Computed properties of Mn3Fe3Zr2N2 (P-4m2)

This crystal was modelled from Mn3Fe3Sn2N2 (P-4m2; itself made from Mn3GaN by substitution) by replacing Sn by Zr.

We optimised the atoms and lattice with plane-wave PBE in VASP, keeping the symmetry. We then ran r2SCAN (VASP) on the result. For comparison we relaxed it with the machine-learned potential MACE-MPA-0.

Computing times, on virtual CPUs of a shared server
Method | k-points | One run
PBE (VASP) | 8×8×4 | 52 s on 6 CPUs
r2SCAN (VASP) | 8×8×4 | 5.1 min on 2 CPUs
MACE-MPA-0 | n/a | under 1 s on 1 CPU
One run is the wall time to compute the 10-atom cell from scratch, at fixed geometry with those k-points, plus any analysis of its bands, orbitals and charges, which differs between methods.

The density of states is a broadened average over interpolated bands, and can be 20% or more from the value at the Fermi level itself. The properties listed below are for a state with no moment on Fe or Mn. The formation energy's elemental references include antiferromagnetic fcc Mn.

The crystal is tetragonal (P-4m2). Its primitive cell in fractional coordinates:
a, b, c = 3.847, 3.847, 7.687 Å; α, β, γ = 90°, 90°, 90°
N 0.5 0.5 0.2494
N 0.5 0.5 0.7506
Mn 0.5 0 0.2523
Mn 0.5 0.5 0
Mn 0 0.5 0.7477
Fe 0 0.5 0.2526
Fe 0.5 0 0.7474
Fe 0.5 0.5 0.5
Zr 0 0 0
Zr 0 0 0.5

Property | Method and value
Formation energy (eV/atom) | PBE gives −0.288, MACE-MPA-0 gives −0.317
Volume per atom (Å³) | PBE gives 11.38, MACE-MPA-0 gives 11.70
Bulk modulus (GPa) | MACE-MPA-0 gives 147
Density of states at E_F (states/eV per atom) | PBE gives 0.63, r2SCAN gives 0.45

It has no band gap in PBE, and the states at the Fermi level are mainly Mn d and Fe d. In GPAW, PBE gives a formation energy of −0.246 eV/atom. Local-orbital LDA in the program SIESTA disagrees on the formation energy, giving −0.606 eV/atom.

At 0 K, MACE-MPA-0 finds no imaginary vibration in a supercell of 40 atoms.